GeS2O8 (C2/m)

The starting structure is a calculated one from the Alexandria database (agm003522765).

How was it computed?
Our DFT code relaxed the cell in r2SCAN+D3(BJ), with our DFT code's soft PAW datasets, plane waves to 500 eV, Gaussian smearing of 0.02 eV. A copy was also relaxed with the hybrid HSE06+D3 (VASP) and rVV10 (our DFT code).

Computing times, on virtual CPUs of a shared AMD EPYC server
Method | k-points | One run
r2SCAN+D3(BJ) (our DFT code) | 4×4×5 | 26 s on 1 CPU
r2SCAN+D3(BJ) (VASP) | 4×4×5 | not given
rVV10 (our DFT code) | 4×4×5 | 29 s on 1 CPU
r2SCAN+rVV10 (our DFT code) | 4×4×5 | 25 s on 1 CPU
MGGAC (VASP) | 4×4×5 | not given
HSE06+D3 (VASP) | 2×2×3 | not given
DSH+SOC (our DFT code) | 3×3×3 | 4.4 min on 2 CPUs
One run is the wall time to compute the 11-atom cell from scratch, at fixed geometry with those k-points, plus any analysis of its bands, orbitals and charges, which differs between methods. One run of DSH+SOC (our DFT code) leaves out the run for its permittivity. Semilocal runs correct the energies, forces and stresses of HSE06+D3 (VASP) for a coarse k-mesh, and a single run's time leaves them out.

The formation energy's elemental references include the S8 molecule. HSE06+D3 (VASP): In tests on layered crystals, this functional mostly had a layer's own lattice within 1%, but put the layers 2 to 3% too far apart. The HSE06+D3 k-mesh is coarse, which can put its gap about 0.1 eV off.

What does the calculation predict?
Band gap (eV): r2SCAN+D3(BJ) gives 4.49, HSE06+D3 gives 5.83, rVV10 gives 3.12
Formation energy (eV/atom): r2SCAN+D3(BJ) gives −1.350, rVV10 gives −1.239
Volume per atom (Å³): r2SCAN+D3(BJ) gives 12.55, HSE06+D3 gives 13.01, rVV10 gives 12.82
Bulk modulus (GPa): rVV10 gives 24
Harmonic-mean electron mass (m_e): r2SCAN+D3(BJ) gives 0.851, rVV10 gives 0.820
Shear modulus (GPa): rVV10 gives 12

In r2SCAN+D3(BJ) the gap is indirect; the valence edge is mainly O p; the conduction edge is mainly Ge s and O p. The hybrid DSH+SOC in our DFT code disagrees on the band gap, giving 8.60 eV. The machine-learned potential MACE-MPA-0+D3(BJ) has no result, as it relaxes the crystal to another structure.

What is known of its stability?
At 0 K, r2SCAN+D3(BJ) finds no imaginary vibration at the zone centre.

Where are the atoms?
The crystal is monoclinic, C2/m (No. 12), with a = 9.233 Å, b = 6.786 Å, c = 4.445 Å, β = 97.6°. Its sites are O 4i (0.162, 0, 0.315), 4i (0.653, 0, 0.258), 8j (0.390, 0.330, 0.219); S 4i (0.194, 0, 0.654); Ge 2a (0, 0, 0).